Crystal record: ScZr3 (P4/mmm)

ScZr3 was modelled from YZr3 (P4/mmm) by replacing Y by Sc.

Structure relaxed by r2SCAN in our DFT code. Relaxed separately: the hybrid HSE06 (our DFT code).

Computing times, on virtual CPUs of a shared AMD EPYC server
Method | k-points | One run
r2SCAN (our DFT code) | 12×12×4 | 34 s on 1 CPU
r2SCAN-L (VASP) | 12×12×4 | not given
r2SCAN+SOC (our DFT code) | 12×12×4 | 73 s on 1 CPU
HSE12 (our DFT code) | 10×10×3 | 38 s on 2 CPUs
HSE06 (our DFT code) | 10×10×3 | 36 s on 2 CPUs
One run is the wall time to compute the 4-atom cell from scratch, at fixed geometry with those k-points, plus any analysis of its bands, orbitals and charges, which differs between methods.

The plasma energy is the unscreened one, from the bands' slopes on the Fermi surface, which was sampled on a fine grid of its own, and not on the k-mesh. It is not the plasmon's energy, which is shifted by transitions between bands. Among metals that have been measured, Drude fits to optical data mostly come within 10% of such values for simple and noble metals. They are up to about 40% lower for transition metals and their compounds, and lower still for strongly correlated ones. The mean over directions is a root mean square. The product ρλ of resistivity and mean free path follows from the Fermi surface alone, which was sampled on a fine grid of its own, and not on the k-mesh. It assumes one mean free path λ for all electrons, and gives neither ρ nor λ by itself. The smaller it is, the less resistivity a thin film's or wire's surfaces add. As a guide to real films it is rough: among metals that have been measured, fits to resistivity against thickness match it for some, and are larger for most, at times tenfold. The mean over directions is a harmonic one. HSE06 tends to make a metal's bands too wide and its moments too large, so a GGA is often nearer to measurement.

The crystal is tetragonal (P4/mmm). Its primitive cell in fractional coordinates:
a, b, c = 3.174, 3.174, 9.398 Å; α, β, γ = 90°, 90°, 90°
Sc 0 0 0
Zr 0 0 0.5
Zr 0.5 0.5 0.2579
Zr 0.5 0.5 0.7421

At 0 K, r2SCAN finds no imaginary vibration in a supercell of 128 atoms. In r2SCAN it is unstable against its elements.

Formation energy (eV/atom): r2SCAN gives 0.047, HSE06 gives 0.074
Volume per atom (Å³): r2SCAN gives 23.67, HSE06 gives 23.79
Drude plasma energy (mean over directions), in eV: r2SCAN gives 3.85
Resistivity times mean free path, ρλ (mean over directions), in 10⁻¹⁶ Ω m²: r2SCAN gives 10.7

It has no band gap in r2SCAN, and the states at the Fermi level are mainly Zr d and Sc d. It has none in HSE12 or HSE06 either.